CaPdOS (Pmmm)

This crystal was built from CaCuOS (Pmmm; itself made from CaCuO2 by substitution) by replacing Cu by Pd.

The geometry is from PBE (VASP, 520 eV cutoff) under symmetry constraints. Single-point runs followed with rSCAN (VASP). Values from the machine-learned potential MACE-MPA-0 follow a separate relaxation.

Computing times, on virtual CPUs of a shared server
Method | k-points | One run
PBE (VASP) | 11×9×10 | 1.8 min on 1 CPU
rSCAN (VASP) | 11×9×10 | 3.7 min on 4 CPUs
MACE-MPA-0 | n/a | under 1 s on 1 CPU
One run is the wall time to compute the 4-atom cell from scratch, at fixed geometry with those k-points, plus any analysis of its bands, orbitals and charges, which differs between methods.

A machine-learned potential finds that this structure, once disturbed, distorts and gains at least 230 meV per atom. The density of states is a broadened average over interpolated bands, and can be 20% or more from the value at the Fermi level itself. The formation energy's elemental references include the S8 molecule. The Fermi velocity is from interpolated bands, which at times puts it 10 to 20% too low.

The crystal is orthorhombic (Pmmm). Its primitive cell in POSCAR format:
CaPdOS
1.0
3.6998 0 0
0 4.6785 0
0 0 4.109
O S Ca Pd
1 1 1 1
Direct
0 0 0.5
0 0.5 0
0.5 0.5 0.5
0 0 0

At 0 K, MACE-MPA-0 finds it unstable, with imaginary vibration at the zone centre (down to 183i cm⁻¹).

Method | Formation energy (eV/atom) | Volume per atom (Å³) | Density of states at E_F (states/eV per atom) | Mean Fermi velocity (10⁵ m/s)
PBE | −1.147 | 17.78 | 0.64 | 2.9
MACE-MPA-0 | n/a | 17.50 | n/a | n/a
rSCAN | n/a | n/a | 0.51 | 3.0

It has no band gap in PBE, and the states at the Fermi level are mainly Pd d and O p.